Relaxed structures: HfZr2Nb3N6

One point defect at a time was put into HfZr2Nb3N6: Hf-on-Nb antisite (site 1 of 3); H interstitial. The perfect cell has 24 atoms. Its lattice was held, and the atoms relaxed.

HfZr2Nb3N6 (Pm), relaxed in PBEsol (VASP):
{"group": "Pm", "cell": {"a": 3.054, "b": 5.461, "c": 8.067, "beta": 100.91}, "sites": [["Hf", "1b", 0.2244, 0.5, 0.4495], ["N", "2c", 0.3348, 0.2472, 0.6697], ["N", "2c", 0.6702, 0.2495, 0.3404], ["N", "2c", 0.9952, 0.2466, 0.9902], ["Nb", "1a", 0.4423, 0, 0.8836], ["Nb", "1a", 0.7807, 0, 0.5609], ["Nb", "1b", 0.8878, 0.5, 0.7767], ["Zr", "1a", 0.1122, 0, 0.2239], ["Zr", "1b", 0.5523, 0.5, 0.1049]]}

A neutral Hf-on-Nb antisite (site 1 of 3) in HfZr2Nb3N6 (Pm), 24-atom cell, relaxed in PBEsol (VASP):
24
Lattice="0 -6.1088 0 -5.4609 -3.0544 0 0 1.5272 -7.9207" pbc="T T T"
N -4.112 -4.582 -7.848
N -1.348 -4.581 -7.846
N -4.113 -1.527 -7.846
N -1.349 -1.528 -7.848
Nb 0 -3.053 -7.013
Nb 0 -0.004 -7.014
Nb -2.735 -4.58 -6.157
Nb -2.726 -1.526 -6.157
N -4.1 -6.096 -5.312
N -4.099 -3.067 -5.312
N -1.361 -3.041 -5.312
N -1.362 -0.013 -5.312
Hf 0 -4.582 -4.44
Nb 0 -1.527 -4.442
Hf -2.731 -6.108 -3.554
Hf -2.729 -3.054 -3.554
N -4.088 -7.636 -2.677
N -4.095 -4.581 -2.693
N -1.373 -4.582 -2.677
N -1.366 -1.527 -2.693
Zr 0 -3.051 -1.756
Zr 0 -0.005 -1.761
Zr -2.731 -4.581 -0.834
Zr -2.73 -1.527 -0.834

A neutral H interstitial in HfZr2Nb3N6 (Pm), 24-atom cell, relaxed in PBEsol (VASP):
25
Lattice="0 -6.1088 0 -5.4609 -3.0544 0 0 1.5272 -7.9207" pbc="T T T"
N -4.147 -4.582 -7.842
N -1.37 -4.582 -7.842
N -4.146 -1.527 -7.826
N -1.371 -1.527 -7.826
Nb -0.03 -3.055 -6.997
Nb -0.026 -0.001 -6.997
Nb -2.759 -4.582 -6.144
Nb -2.759 -1.526 -6.147
N -4.141 -6.11 -5.305
N -4.143 -3.053 -5.306
N -1.374 -3.053 -5.306
N -1.377 -0.001 -5.305
Nb -0.029 -4.582 -4.445
Nb -0.028 -1.528 -4.445
Hf -2.759 -6.109 -3.564
Hf -2.759 -3.053 -3.569
N -4.132 -7.627 -2.708
N -4.132 -4.591 -2.708
N -1.385 -4.591 -2.708
N -1.385 -1.518 -2.708
H -2.759 -3.054 -1.763
Zr -0.012 -3.055 -1.777
Zr -0.044 0 -1.777
Zr -2.759 -4.591 -0.813
Zr -2.759 -1.517 -0.812
